Relaxed structures: HfV8W3

In HfV8W3, a fraction x of the W atoms was replaced by Mo. Every composition used one cell of 12 atoms with 3 of these sites, and the atoms and the lattice relaxed.

HfV8W3 (P3m1), relaxed in PBEsol (Quantum ESPRESSO):
{"group": "P3m1", "cell": {"a": 4.97, "c": 8.002}, "sites": [["Hf", "1a", 0, 0, 0], ["V", "1b", "1/3", "2/3", 0.0624], ["V", "1b", "1/3", "2/3", 0.5611], ["V", "3d", 0.1643, 0.3286, 0.3175], ["V", "3d", 0.5028, 0.0056, 0.8066], ["W", "1a", 0, 0, 0.6189], ["W", "1c", "2/3", "1/3", 0.1271], ["W", "1c", "2/3", "1/3", 0.5009]]}

HfV8MoW2 (P3m1), relaxed in PBEsol (Quantum ESPRESSO):
{"group": "P3m1", "cell": {"a": 4.978, "c": 7.979}, "sites": [["Hf", "1a", 0, 0, 0], ["Mo", "1a", 0, 0, 0.6184], ["V", "1b", "1/3", "2/3", 0.0625], ["V", "1b", "1/3", "2/3", 0.5614], ["V", "3d", 0.1643, 0.3286, 0.3176], ["V", "3d", 0.5029, 0.0059, 0.8068], ["W", "1c", "2/3", "1/3", 0.1271], ["W", "1c", "2/3", "1/3", 0.5002]]}

HfV8Mo2W (P3m1), relaxed in PBEsol (Quantum ESPRESSO):
{"group": "P3m1", "cell": {"a": 4.977, "c": 7.991}, "sites": [["Hf", "1a", 0, 0, 0.9997], ["Mo", "1a", 0, 0, 0.6185], ["Mo", "1c", "2/3", "1/3", 0.1263], ["V", "1b", "1/3", "2/3", 0.0628], ["V", "1b", "1/3", "2/3", 0.5615], ["V", "3d", 0.1643, 0.3286, 0.3181], ["V", "3d", 0.5028, 0.0056, 0.8063], ["W", "1c", "2/3", "1/3", 0.5008]]}

HfV8Mo3 (P3m1), relaxed in PBEsol (Quantum ESPRESSO):
{"group": "P3m1", "cell": {"a": 4.983, "c": 7.979}, "sites": [["Hf", "1a", 0, 0, 0.9995], ["Mo", "1a", 0, 0, 0.6192], ["Mo", "1c", "2/3", "1/3", 0.125], ["Mo", "1c", "2/3", "1/3", 0.5014], ["V", "1b", "1/3", "2/3", 0.0629], ["V", "1b", "1/3", "2/3", 0.5615], ["V", "3d", 0.1642, 0.3284, 0.3181], ["V", "3d", 0.5028, 0.0056, 0.8063]]}
